HoAs2O4Cl (P4/mmm)

This crystal was built from HoBi2O4Cl (P4/mmm) by replacing Bi by As.

Method
We optimised the atoms and lattice with plane-wave PBEsol in our DFT code, keeping the symmetry. We then ran LDA+U+SOC (VASP; U = 6 eV on Ho f) on the result. For comparison we relaxed it with the machine-learned potential SevenNet-0.

Computing times, on virtual CPUs of a shared AMD EPYC server
Method | k-points | One run
PBEsol (our DFT code) | 10×10×4 | 2.2 min on 1 CPU
LDA+U+SOC (VASP) | 10×10×4 | not given
r2SCAN (VASP) | 10×10×4 | not given
HSE06 (our DFT code) | 10×10×4 | 4.1 min on 16 CPUs
SevenNet-0 | n/a | under 1 s on 1 CPU
One run is the wall time to compute the 8-atom cell from scratch, at fixed geometry with those k-points, plus any analysis of its bands, orbitals and charges, which differs between methods.

A machine-learned potential finds that this structure, once disturbed, distorts and gains at least 184 meV per atom. PBEsol: Without U the 4f levels lie too near the Fermi level. LDA+U+SOC: An open 4f shell can settle in one of several states; the spins' axis needn't be the easy one; the orbital moments and any gap depend on which of an open shell's states the run finds, which needn't be the lowest. Bulk HoAs2O4Cl was computed with parallel spins. At its relaxed geometry under PBEsol, the lower of two antiparallel starts ends within 15 meV per magnetic atom, so the true order is left open.

Properties
Property | Method and value
Band gap (eV) | PBEsol gives 0.00, LDA+U+SOC gives 0.39
Formation energy (eV/atom) | PBEsol gives −1.786, SevenNet-0 gives −1.796
Spin moment per atom (μB) | PBEsol gives 0.50, LDA+U+SOC gives 0.48
Volume per atom (Å³) | PBEsol gives 13.57, SevenNet-0 gives 15.00

It has no band gap in PBEsol, and the states at the Fermi level are mainly Ho f. r2SCAN in the program VASP disagrees on the band gap, giving 0.74 eV.

Stability
At 0 K, SevenNet-0 finds it unstable, with imaginary vibration at the zone centre (down to 249i cm⁻¹).

Structure
The crystal is tetragonal (P4/mmm). Its primitive cell in POSCAR format:
HoAs2O4Cl
1.0
3.6092 0 0
0 3.6092 0
0 0 8.3354
O Cl Ho As
4 1 1 2
Direct
0 0.5 0.1708
0 0.5 0.8292
0.5 0 0.1708
0.5 0 0.8292
0 0 0.5
0 0 0
0.5 0.5 0.2815
0.5 0.5 0.7185